Relaxed structures: InGaAl2As2Sb2

The As and Sb atoms of InGaAl2As2Sb2 were arranged in different patterns on the sites that they share. All patterns used one cell of 16 atoms with 8 of these sites, and the atoms and the lattice relaxed.

InGaAl2As2Sb2 (Pm), relaxed in PBE (VASP):
{"group": "Pm", "cell": {"a": 7.446, "b": 8.621, "c": 7.453, "beta": 109.17}, "sites": [["Al", "2c", 0.5056, 0.249, 0.0179], ["Al", "2c", 0.9942, 0.2491, 0.483], ["As", "1a", 0.1312, 0, 0.3909], ["As", "1b", 0.1073, 0.5, 0.3682], ["As", "2c", 0.6308, 0.2381, 0.3716], ["Ga", "1a", 0.4958, 0, 0.4866], ["Ga", "1b", 0.005, 0.5, 0.0143], ["In", "1a", 0.0048, 0, 0.0131], ["In", "1b", 0.495, 0.5, 0.4881], ["Sb", "1a", 0.6085, 0, 0.867], ["Sb", "1b", 0.632, 0.5, 0.8922], ["Sb", "2c", 0.1296, 0.2617, 0.8673]]}
